MnCr2SiSe6 (R3)

This crystal was derived from MnCr2GeSe6 (R3) by replacing Ge by Si.

Method
Structure relaxed by r2SCAN in our DFT code. Also run on that structure: the hybrid HSE06 (our DFT code). Relaxed separately: PBEsol (our DFT code).

Computing times, on virtual CPUs of a shared AMD EPYC server
Method | k-points | One run
r2SCAN (our DFT code) | 6×6×6 | 3.8 min on 1 CPU
r2SCAN (VASP) | 6×6×6 | not given
PBEsol (our DFT code) | 6×6×6 | 2 min on 1 CPU
TM (VASP) | 6×6×6 | not given
HSE06 (our DFT code) | 6×6×6 | 2.3 min on 16 CPUs
PBEsol+DMFT (w2dynamics) | 6×6×6 | not given
One run is the wall time to compute the 10-atom cell from scratch, at fixed geometry with those k-points, plus any analysis of its bands, orbitals and charges, which differs between methods. DMFT's k-points and times are for primitive cells, which can have fewer atoms, and one run covers its bands and all the iterations of its loop.

The formation energy's elemental references include antiferromagnetic fcc Mn. Bulk MnCr2SiSe6 was computed with parallel spins. At its relaxed geometry under PBEsol, the lower of two antiparallel starts ends about 15 meV per magnetic atom higher, and no other order was tried. That test may not hold for r2SCAN, which finds much larger moments.

Structure
The crystal is trigonal (R3). Its primitive cell in POSCAR format:
MnCr2SiSe6
1.0
3.2039 1.8498 5.7753
-3.2039 1.8498 5.7753
0 -3.6996 5.7753
Cr Mn Si Se
2 1 1 6
Direct
0.8099 0.8099 0.8099
0.3054 0.3054 0.3054
0.0064 0.0064 0.0064
0.4973 0.4973 0.4973
0.4173 0.1022 0.6984
0.1022 0.6984 0.4173
0.6984 0.4173 0.1022
0.5922 0.8907 0.2218
0.8907 0.2218 0.5922
0.2218 0.5922 0.8907

Properties
Band gap (eV): r2SCAN gives 0.21, HSE06 gives 0.74, PBEsol gives 0.00
Formation energy (eV/atom): r2SCAN gives −0.649, PBEsol gives −0.369
Spin moment per atom (μB): r2SCAN gives 1.10, HSE06 gives 1.10, PBEsol gives 0.93
Volume per atom (Å³): r2SCAN gives 20.54, PBEsol gives 19.28

The r2SCAN gap is so narrow that the bands may be crossed or inverted. Dynamical mean-field theory (PBEsol+DMFT in w2dynamics; U = 4.5 eV and J = 0.7 eV on Cr d; U = 6 eV and J = 0.76 eV on Mn d; a static U of 3 eV on Se p) describes the paramagnet at 600 K. Such results depend on U and J, and a gap is typically 0.6 eV off. The paramagnet is an insulator, whose states are 26% Cr and Mn d just below the gap and 56% just above. It has a gap of about 0.3 eV and unscreened d moments of up to 4.3 μB.

Stability
At 0 K, the machine-learned potential MACE-MPA-0 finds no imaginary vibration in a supercell of 80 atoms.